Relaxed structures: Ti2Ru4IrAl3

Biaxial strain was applied to Ti2Ru4IrAl3 in the (001) plane. Positive strain is tensile. The atoms and the rest of the lattice relaxed, so that the only stress is the imposed one.

Ti2Ru4IrAl3 (P4mm), -0.8% biaxial strain in the (001) plane, relaxed in PBEsol (VASP):
{"group": "P4mm", "cell": {"a": 2.991, "c": 15.064}, "sites": [["Al", "1a", 0, 0, 0.1978], ["Al", "1a", 0, 0, 0.6062], ["Al", "1a", 0, 0, 0.7991], ["Ir", "1b", 0.5, 0.5, 0.502], ["Ru", "1b", 0.5, 0.5, 0.1004], ["Ru", "1b", 0.5, 0.5, 0.3], ["Ru", "1b", 0.5, 0.5, 0.701], ["Ru", "1b", 0.5, 0.5, 0.8989], ["Ti", "1a", 0, 0, 0.3959], ["Ti", "1a", 0, 0, 0.9987]]}

Ti2Ru4IrAl3 (P4mm), -1.6% biaxial strain in the (001) plane, relaxed in PBEsol (VASP):
{"group": "P4mm", "cell": {"a": 2.967, "c": 15.16}, "sites": [["Al", "1a", 0, 0, 0.1978], ["Al", "1a", 0, 0, 0.6061], ["Al", "1a", 0, 0, 0.7992], ["Ir", "1b", 0.5, 0.5, 0.5019], ["Ru", "1b", 0.5, 0.5, 0.1003], ["Ru", "1b", 0.5, 0.5, 0.3], ["Ru", "1b", 0.5, 0.5, 0.7011], ["Ru", "1b", 0.5, 0.5, 0.899], ["Ti", "1a", 0, 0, 0.3958], ["Ti", "1a", 0, 0, 0.9988]]}

Ti2Ru4IrAl3 (P4mm), -2.4% biaxial strain in the (001) plane, relaxed in PBEsol (VASP):
{"group": "P4mm", "cell": {"a": 2.943, "c": 15.262}, "sites": [["Al", "1a", 0, 0, 0.1979], ["Al", "1a", 0, 0, 0.6059], ["Al", "1a", 0, 0, 0.7993], ["Ir", "1b", 0.5, 0.5, 0.5019], ["Ru", "1b", 0.5, 0.5, 0.1002], ["Ru", "1b", 0.5, 0.5, 0.3], ["Ru", "1b", 0.5, 0.5, 0.7011], ["Ru", "1b", 0.5, 0.5, 0.8992], ["Ti", "1a", 0, 0, 0.3957], ["Ti", "1a", 0, 0, 0.9989]]}

Ti2Ru4IrAl3 (P4mm), -2.4% biaxial strain in the (001) plane, other dimensions held, relaxed in PBEsol (VASP):
{"group": "P4mm", "cell": {"a": 2.943, "c": 14.972}, "sites": [["Al", "1a", 0, 0, 0.1978], ["Al", "1a", 0, 0, 0.6063], ["Al", "1a", 0, 0, 0.7991], ["Ir", "1b", 0.5, 0.5, 0.5022], ["Ru", "1b", 0.5, 0.5, 0.1004], ["Ru", "1b", 0.5, 0.5, 0.2997], ["Ru", "1b", 0.5, 0.5, 0.7012], ["Ru", "1b", 0.5, 0.5, 0.8989], ["Ti", "1a", 0, 0, 0.3958], ["Ti", "1a", 0, 0, 0.9987]]}
